Hexagonal IrAgPt6 from first principles

This crystal was derived from IrAgAl6 (P-6m2; itself made from IrAl3 by substitution) by replacing Al by Pt.

How was it computed?
VASP relaxed the cell in PBEsol, with PBE PAW potentials (Ag, Ir, Pt), a 450 eV cutoff, Gaussian smearing of 0.1 eV. That geometry also served for SCAN (VASP). A copy was also relaxed with the machine-learned potential PET-OMat-S.

Computing times, on virtual CPUs of a shared server
Method | k-points | One run
PBEsol (VASP) | 10×10×5 | 2.3 min on 1 CPU
SCAN (VASP) | 10×10×5 | 3.8 min on 2 CPUs
PET-OMat-S | n/a | under 1 s on 1 CPU
One run is the wall time to compute the 8-atom cell from scratch, at fixed geometry with those k-points, plus any analysis of its bands, orbitals and charges, which differs between methods.

A machine-learned potential finds that this structure, once disturbed, distorts and gains at least 254 meV per atom. The density of states is a broadened average over interpolated bands, and can be 20% or more from the value at the Fermi level itself.

Where are the atoms?
data_IrAgPt6
_symmetry_space_group_name_H-M 'P-6m2'
_symmetry_Int_Tables_number 187
_cell_length_a 4.347
_cell_length_b 4.347
_cell_length_c 7.93
_cell_angle_alpha 90
_cell_angle_beta 90
_cell_angle_gamma 120
loop_
_atom_site_label
_atom_site_fract_x
_atom_site_fract_y
_atom_site_fract_z
Pt1 0.3333 0.6667 0
Pt2 0.3333 0.6667 0.5
Pt3 0.6667 0.3333 0.3333
Pt4 0 0 0.1699
Ag1 0.6667 0.3333 0
Ir1 0 0 0.5

What does the calculation predict?
Property | Method and value
Formation energy (eV/atom) | PBEsol gives 0.402, PET-OMat-S gives 0.348
Volume per atom (Å³) | PBEsol gives 16.22, PET-OMat-S gives 16.90
Bulk modulus (GPa) | PET-OMat-S gives 199
Density of states at E_F (states/eV per atom) | PBEsol gives 1.48, SCAN gives 1.34

It has no band gap in PBEsol, and the states at the Fermi level are mainly Pt d and Ir d.

What is known of its stability?
At 0 K, PET-OMat-S finds it unstable, with imaginary vibration at the zone centre (down to 52i cm⁻¹). In PBEsol it is unstable against its elements.